Relaxed structures: YNi

Films of YNi with (001) faces were cut to different thicknesses. Each has the bulk's composition, and bare surfaces. The in-plane lattice was held at the bulk's, and all atoms relaxed.

YNi (Pnma), relaxed in PBEsol (Quantum ESPRESSO):
{"group": "Pnma", "cell": {"a": 7.045, "b": 4.068, "c": 5.395}, "sites": [["Ni", "4c", 0.0361, 0.25, 0.1224], ["Y", "4c", 0.18, 0.25, 0.6319]]}

The (001) surface of YNi (Pnma), 5.4 Å film, relaxed in PBEsol (Quantum ESPRESSO):
8
Lattice="7.0446 0 0 0 4.0677 0 0 0 17.1298" pbc="T T F"
Y 1.503 1.017 6.524
Ni 3.142 3.051 6.923
Y 5.719 3.051 7.841
Ni 3.726 1.017 8.165
Ni 0.204 1.017 8.965
Y 2.197 3.051 9.289
Ni 6.664 3.051 10.207
Y 5.025 1.017 10.606

The (001) surface of YNi (Pnma), 8.1 Å film, relaxed in PBEsol (Quantum ESPRESSO):
12
Lattice="7.0446 0 0 0 4.0677 0 0 0 19.8318" pbc="T T F"
Y 1.567 1.017 6.504
Ni 3.276 3.051 6.823
Ni 3.868 1.017 7.955
Y 5.853 3.051 7.951
Ni 0.268 1.017 9.167
Y 2.251 3.051 9.209
Y 4.794 1.017 10.623
Ni 6.777 3.051 10.665
Y 1.192 1.017 11.881
Ni 3.177 3.051 11.877
Ni 3.768 1.017 13.009
Y 5.477 3.051 13.328

The (001) surface of YNi (Pnma), 10.8 Å film, relaxed in PBEsol (Quantum ESPRESSO):
16
Lattice="7.0446 0 0 0 4.0677 0 0 0 22.5338" pbc="T T F"
Y 1.485 1.017 6.511
Ni 3.197 3.051 6.813
Y 5.766 3.051 7.902
Ni 3.783 1.017 8
Ni 0.205 1.017 9.124
Y 2.224 3.051 9.209
Ni 6.744 3.051 10.49
Y 4.775 1.017 10.644
Y 1.253 1.017 11.889
Ni 3.222 3.051 12.044
Y 5.746 3.051 13.325
Ni 3.727 1.017 13.41
Ni 0.261 1.017 14.534
Y 2.244 3.051 14.632
Ni 6.719 3.051 15.72
Y 5.007 1.017 16.022

The (001) surface of YNi (Pnma), 13.5 Å film, relaxed in PBEsol (Quantum ESPRESSO):
20
Lattice="7.0446 0 0 0 4.0677 0 0 0 25.2358" pbc="T T F"
Y 1.558 1.017 6.515
Ni 3.273 3.051 6.826
Y 5.843 3.051 7.922
Ni 3.855 1.017 7.994
Ni 0.274 1.017 9.135
Y 2.283 3.051 9.218
Y 4.838 1.017 10.638
Ni 6.8 3.051 10.554
Y 1.264 1.017 11.881
Ni 3.275 3.051 11.991
Ni 3.77 1.017 13.245
Y 5.781 3.051 13.355
Y 2.206 3.051 14.598
Ni 0.244 1.017 14.682
Y 4.762 1.017 16.018
Ni 6.771 3.051 16.101
Ni 3.19 3.051 17.242
Y 1.201 1.017 17.314
Ni 3.772 1.017 18.41
Y 5.486 3.051 18.721
